Relaxed structures: TaNb3Mo3Al

Biaxial strain was applied to TaNb3Mo3Al in the (11-20) plane. Positive strain is tensile. Indices refer to the conventional cell of the ordered crystal (R3). On the cubic axes of the simpler crystal in which Nb and Mo aren't told apart, (11-20) is of the type {110}. The atoms and the rest of the lattice relaxed, so that the only stress is the imposed one.

TaNb3Mo3Al (R3), relaxed in PBEsol (VASP):
{"group": "R3", "cell": {"a": 7.192, "c": 8.805}, "sites": [["Al", "3a", 0, 0, 0.4958], ["Mo", "9b", 0.0824, 0.4142, 0.9165], ["Nb", "9b", 0.0846, 0.6686, 0.417], ["Ta", "3a", 0, 0, 0.0038]]}

TaNb3Mo3Al (R3), -1.5% biaxial strain in the (11-20) plane, relaxed in r2SCAN (VASP):
8
Lattice="0.0017 -3.5677 3.673 -5.045 -0.0026 -0.0003 0.0013 -3.5672 -3.6725" pbc="T T T"
Mo -2.509 -2.686 -2.753
Nb -1.268 -5.342 -1.844
Nb -5.038 -2.677 -0.904
Ta -5.023 -7.105 0.002
Al -2.54 -3.603 0.005
Mo -0.003 -4.463 0.933
Mo -3.796 -1.781 1.82
Nb -2.513 -4.461 2.74

TaNb3Mo3Al (R3), -1.5% biaxial strain in the (11-20) plane, relaxed in PBEsol (VASP):
8
Lattice="0.0025 -3.5414 3.6482 -5.0085 -0.0013 -0.0002 0.0022 -3.5407 -3.6475" pbc="T T T"
Mo -2.491 -2.664 -2.731
Nb -1.257 -5.303 -1.83
Nb -5.002 -2.656 -0.898
Ta -4.985 -7.052 0.002
Al -2.521 -3.576 0.005
Mo -0.002 -4.428 0.924
Mo -3.765 -1.768 1.808
Nb -2.494 -4.428 2.722

TaNb3Mo3Al (R3), -0.75% biaxial strain in the (11-20) plane, relaxed in r2SCAN (VASP):
8
Lattice="0.0016 -3.5946 3.6467 -5.0834 -0.0026 -0.0001 0.0014 -3.5946 -3.6467" pbc="T T T"
Mo -2.528 -2.708 -2.737
Nb -1.278 -5.383 -1.828
Nb -5.077 -2.698 -0.898
Ta -5.061 -7.161 0.001
Al -2.56 -3.629 0.002
Mo -0.003 -4.495 0.928
Mo -3.825 -1.794 1.809
Nb -2.531 -4.496 2.722

TaNb3Mo3Al (R3), -0.75% biaxial strain in the (11-20) plane, relaxed in PBEsol (VASP):
8
Lattice="0.0025 -3.5682 3.6213 -5.0467 -0.0013 -0.0001 0.0023 -3.5678 -3.6209" pbc="T T T"
Mo -2.51 -2.686 -2.715
Nb -1.266 -5.343 -1.815
Nb -5.04 -2.677 -0.893
Ta -5.023 -7.108 0.001
Al -2.541 -3.601 0.003
Mo -0.002 -4.46 0.919
Mo -3.793 -1.781 1.797
Nb -2.513 -4.462 2.704

TaNb3Mo3Al (R3), +0.75% biaxial strain in the (11-20) plane, relaxed in r2SCAN (VASP):
8
Lattice="0.0015 -3.6492 3.5979 -5.1602 -0.0026 0.0001 0.0016 -3.6487 -3.5975" pbc="T T T"
Mo -2.566 -2.752 -2.707
Nb -1.296 -5.463 -1.799
Nb -5.153 -2.739 -0.887
Ta -5.137 -7.275 -0.001
Al -2.601 -3.678 -0.002
Mo -0.003 -4.56 0.919
Mo -3.882 -1.82 1.788
Nb -2.568 -4.566 2.691

TaNb3Mo3Al (R3), +0.75% biaxial strain in the (11-20) plane, relaxed in PBEsol (VASP):
8
Lattice="0.0024 -3.6221 3.5718 -5.123 -0.0013 0.0001 0.0025 -3.6218 -3.5714" pbc="T T T"
Mo -2.547 -2.729 -2.684
Nb -1.285 -5.424 -1.786
Nb -5.116 -2.718 -0.882
Ta -5.098 -7.219 -0.001
Al -2.582 -3.65 -0.002
Mo -0.003 -4.524 0.909
Mo -3.85 -1.807 1.775
Nb -2.55 -4.532 2.672

TaNb3Mo3Al (R3), +1.5% biaxial strain in the (11-20) plane, relaxed in r2SCAN (VASP):
8
Lattice="0.0014 -3.6768 3.5748 -5.1987 -0.0026 0.0002 0.0017 -3.6754 -3.5734" pbc="T T T"
Mo -2.584 -2.775 -2.692
Nb -1.305 -5.502 -1.783
Nb -5.192 -2.76 -0.882
Nb -2.588 -0.925 -0.898
Ta -5.175 -7.331 -0.002
Al -2.622 -3.702 -0.004
Mo -0.004 -4.592 0.915
Mo -3.912 -1.833 1.778

TaNb3Mo3Al (R3), +1.5% biaxial strain in the (11-20) plane, relaxed in PBEsol (VASP):
8
Lattice="0.0024 -3.6496 3.5485 -5.1611 -0.0013 0.0001 0.0025 -3.6482 -3.5472" pbc="T T T"
Mo -2.566 -2.75 -2.67
Nb -1.295 -5.463 -1.771
Nb -5.154 -2.739 -0.877
Nb -2.57 -0.918 -0.891
Ta -5.136 -7.276 -0.001
Al -2.602 -3.674 -0.004
Mo -0.003 -4.556 0.905
Mo -3.879 -1.82 1.765

TaNb3Mo3Al (R3), +1.5% biaxial strain in the (11-20) plane, other dimensions held, relaxed in r2SCAN (VASP):
8
Lattice="0.0016 -3.6761 3.6216 -5.1987 -0.0026 0 0.0016 -3.6761 -3.6216" pbc="T T T"
Mo -2.584 -2.776 -2.728
Nb -1.304 -5.503 -1.811
Nb -5.192 -2.758 -0.894
Ta -5.175 -7.328 -0.002
Al -2.621 -3.705 -0.003
Mo -0.004 -4.595 0.928
Mo -3.915 -1.833 1.799
Nb -2.586 -4.598 2.71

TaNb3Mo3Al (R3), +1.5% biaxial strain in the (11-20) plane, other dimensions held, relaxed in PBEsol (VASP):
8
Lattice="0.0025 -3.6489 3.596 -5.1611 -0.0013 0 0.0025 -3.6489 -3.596" pbc="T T T"
Mo -2.566 -2.751 -2.705
Nb -1.294 -5.463 -1.798
Nb -5.154 -2.737 -0.888
Ta -5.135 -7.273 -0.001
Al -2.601 -3.678 -0.003
Mo -0.003 -4.559 0.918
Mo -3.882 -1.82 1.787
Nb -2.568 -4.565 2.691
